Tetragonal Mo2PtCu from first principles

Mo2PtCu was built from Mo2RuCu (P4mm; itself made from TiCu by substitution) by replacing Ru by Pt.

The geometry is from r2SCAN (our DFT code, 500 eV cutoff) under symmetry constraints. Single-point runs followed with PBE (Quantum ESPRESSO). Values from PBEsol (our DFT code) and the machine-learned potential PET-OMat-S follow a separate relaxation.

Computing times, on virtual CPUs of a shared Intel Xeon (Granite Rapids) server
Method | k-points | One run
r2SCAN (our DFT code) | 11×11×7 | 68 s on 1 CPU
r2SCAN (VASP) | 11×11×7 | not given
PBEsol (our DFT code) | 11×11×7 | 44 s on 1 CPU
PBE (Quantum ESPRESSO) | 11×11×7 | not given
SCAN (GPAW) | 11×11×7 | not given
PET-OMat-S | n/a | under 1 s on 1 CPU
One run is the wall time to compute the 4-atom cell from scratch, at fixed geometry with those k-points, plus any analysis of its bands, orbitals and charges, which differs between methods.

A machine-learned potential finds that this structure, once disturbed, distorts and gains at least 28 meV per atom. The density of states is a broadened average over interpolated bands, and can be 20% or more from the value at the Fermi level itself. The Fermi velocity is from interpolated bands, which at times puts it 10 to 20% too low.

Tetragonal, P4mm (No. 99), with a = 3.226 Å, c = 5.640 Å
Cu 1b (1/2, 1/2, 0.120)
Mo 1a (0, 0, 0.370), 1b (1/2, 1/2, 0.613)
Pt 1a (0, 0, 0.897)

Property | r2SCAN | PBEsol | PET-OMat-S | PBE
Formation energy (eV/atom) | 0.018 | 0.029 | 0.020 | n/a
Volume per atom (Å³) | 14.68 | 14.42 | 14.90 | n/a
Bulk modulus (GPa) | n/a | 252 | n/a | n/a
Density of states at E_F (states/eV per atom) | 0.66 | 0.74 | n/a | 0.74
Highest phonon at Γ (cm⁻¹) | n/a | 243 | 242 | n/a
Mean Fermi velocity (10⁵ m/s) | 3.0 | 2.8 | n/a | 2.8

It has no band gap in r2SCAN.

At 0 K, PBEsol finds no imaginary vibration at the zone centre, though PET-OMat-S finds it unstable, with imaginary vibration at the zone centre (down to 45i cm⁻¹).